Crystal record: Pb2ZrSnO6 (Cm)

Pb2ZrSnO6 was modelled from Pb2ZrTiO6 (Cm; itself made from BaTiO3 by substitution) by replacing Ti by Sn.

Method
Structure relaxed by PBE in the program VASP. Also run on that structure: the hybrid HSE06 (VASP). Relaxed separately: the machine-learned potential SevenNet-l3i5.

Computing times, on virtual CPUs of a shared server
Method | k-points | One run
PBE (VASP) | 6×6×3 | 2.2 min on 1 CPU
mBJ (VASP) | 6×6×3 | 2.7 min on 2 CPUs
HSE06 (VASP) | 3×3×2 | 3.8 min on 2 CPUs
SevenNet-l3i5 | n/a | 1.3 s on 1 CPU
One run is the wall time to compute the 10-atom cell from scratch, at fixed geometry with those k-points, plus any analysis of its bands, orbitals and charges, which differs between methods.

A machine-learned potential finds that this structure, once disturbed, distorts and gains at least 7 meV per atom. Spin-orbit coupling is left out of the properties listed below, though the crystal holds Pb.

Structure
data_Pb2ZrSnO6
_symmetry_space_group_name_H-M 'Cm'
_symmetry_Int_Tables_number 8
_cell_length_a 5.963
_cell_length_b 5.914
_cell_length_c 8.354
_cell_angle_alpha 90
_cell_angle_beta 90.97
_cell_angle_gamma 90
loop_
_atom_site_label
_atom_site_fract_x
_atom_site_fract_y
_atom_site_fract_z
O1 0.2742 0.2621 0.2326
O2 0.5276 0 0.4976
O3 0.2728 0.262 0.7283
O4 0.5349 0 0.9917
Sn1 0.5016 0 0.7493
Zr1 0.4961 0 0.2534
Pb1 0.9453 0 0.0258
Pb2 0.9582 0 0.5315

Properties
Property | Method and value
Band gap (eV) | PBE gives 2.28, HSE06 gives 3.54
Formation energy (eV/atom) | PBE gives −1.951, SevenNet-l3i5 gives −1.910
Volume per atom (Å³) | PBE gives 14.73, SevenNet-l3i5 gives 14.87
Mean static permittivity | PBE gives 60.5

In PBE the gap is nearly direct; the valence edge is mainly O p; the conduction edge is mainly Sn s and O p. Local-orbital vdW-DF2 in the program SIESTA disagrees on the band gap, giving 1.37 eV.

Stability
At 0 K, PBE finds no imaginary vibration at the zone centre, though SevenNet-l3i5 finds it unstable, with imaginary vibration in a supercell of 40 atoms (down to 99i cm⁻¹).